Relaxed structures: In4AsN3

A uniaxial stress strained In4AsN3 along [001]. Positive strain is tensile. The atoms and the rest of the lattice relaxed, so that the only stress is the imposed one.

In4AsN3 (P-43m), relaxed in PBE (Quantum ESPRESSO):
{"group": "P-43m", "cell": {"a": 5.327}, "sites": [["As", "1b", 0.5, 0.5, 0.5], ["In", "4e", 0.2271, 0.2271, 0.2271], ["N", "3d", 0, 0, 0.5]]}

In4AsN3 (P-43m), -1.5% uniaxial strain along [001], relaxed in PBE (Quantum ESPRESSO):
{"group": "P-42m", "cell": {"a": 5.357, "c": 5.247}, "sites": [["As", "1d", 0.5, 0.5, 0], ["In", "4n", 0.2272, 0.2272, 0.7267], ["N", "1a", 0, 0, 0], ["N", "2f", 0, 0.5, 0.5]]}

In4AsN3 (P-43m), -0.75% uniaxial strain along [001], relaxed in PBE (Quantum ESPRESSO):
{"group": "P-42m", "cell": {"a": 5.342, "c": 5.287}, "sites": [["As", "1d", 0.5, 0.5, 0], ["In", "4n", 0.2271, 0.2271, 0.7269], ["N", "1a", 0, 0, 0], ["N", "2f", 0, 0.5, 0.5]]}

In4AsN3 (P-43m), +0.75% uniaxial strain along [001], relaxed in PBE (Quantum ESPRESSO):
{"group": "P-42m", "cell": {"a": 5.31, "c": 5.367}, "sites": [["As", "1d", 0.5, 0.5, 0], ["In", "4n", 0.227, 0.227, 0.7272], ["N", "1a", 0, 0, 0], ["N", "2f", 0, 0.5, 0.5]]}

In4AsN3 (P-43m), +1.5% uniaxial strain along [001], relaxed in PBE (Quantum ESPRESSO):
{"group": "P-42m", "cell": {"a": 5.296, "c": 5.407}, "sites": [["As", "1d", 0.5, 0.5, 0], ["In", "4n", 0.2269, 0.2269, 0.7274], ["N", "1a", 0, 0, 0], ["N", "2f", 0, 0.5, 0.5]]}

In4AsN3 (P-43m), +1.5% uniaxial strain along [001], other dimensions held, relaxed in PBE (Quantum ESPRESSO):
{"group": "P-42m", "cell": {"a": 5.327, "c": 5.407}, "sites": [["As", "1d", 0.5, 0.5, 0], ["In", "4n", 0.2271, 0.2271, 0.7274], ["N", "1a", 0, 0, 0], ["N", "2f", 0, 0.5, 0.5]]}
